Relaxed structures: TaNbCN

A uniaxial stress strained TaNbCN along [100]. Positive strain is tensile. Indices refer to the conventional cell of the ordered crystal (Cm). The atoms and the rest of the lattice relaxed, so that the only stress is the imposed one.

TaNbCN (Cm), -2.4% uniaxial strain along [100], relaxed in PBE (VASP):
{"group": "Cm", "cell": {"a": 7.557, "b": 3.02, "c": 5.163, "beta": 130.94}, "sites": [["C", "2a", 0.001, 0.5, 0.1726], ["N", "2a", 0.4986, 0.5, 0.6612], ["Nb", "2a", 0.2512, 0.5, 0.0826], ["Ta", "2a", 0.2491, 0, 0.5836]]}

TaNbCN (Cm), -1.2% uniaxial strain along [100], relaxed in PBE (VASP):
{"group": "Cm", "cell": {"a": 7.65, "b": 3.012, "c": 5.183, "beta": 131.51}, "sites": [["C", "2a", 0.0009, 0.5, 0.172], ["N", "2a", 0.4989, 0.5, 0.6613], ["Nb", "2a", 0.2512, 0.5, 0.0832], ["Ta", "2a", 0.249, 0, 0.5836]]}

TaNbCN (Cm), +1.2% uniaxial strain along [100], relaxed in PBE (VASP):
{"group": "Cm", "cell": {"a": 7.728, "b": 3.0, "c": 5.226, "beta": 131.74}, "sites": [["C", "2a", 0.0005, 0.5, 0.8301], ["N", "2a", 0.4993, 0.5, 0.3369], ["Nb", "2a", 0.2512, 0.5, 0.4184], ["Ta", "2a", 0.249, 0, 0.9147]]}

TaNbCN (Cm), +2.4% uniaxial strain along [100], relaxed in PBE (VASP):
{"group": "Cm", "cell": {"a": 7.692, "b": 2.995, "c": 5.248, "beta": 131.25}, "sites": [["C", "2a", 0.0002, 0.5, 0.8299], ["N", "2a", 0.4993, 0.5, 0.3367], ["Nb", "2a", 0.2513, 0.5, 0.4182], ["Ta", "2a", 0.2491, 0, 0.9151]]}

TaNbCN (Cm), +2.4% uniaxial strain along [100], other dimensions held, relaxed in PBE (VASP):
{"group": "Cm", "cell": {"a": 7.766, "b": 3.006, "c": 5.261, "beta": 131.43}, "sites": [["C", "2a", 0.4996, 0, 0.17], ["N", "2a", 0.0008, 0, 0.6633], ["Nb", "2a", 0.2486, 0, 0.5815], ["Ta", "2a", 0.2511, 0.5, 0.0852]]}
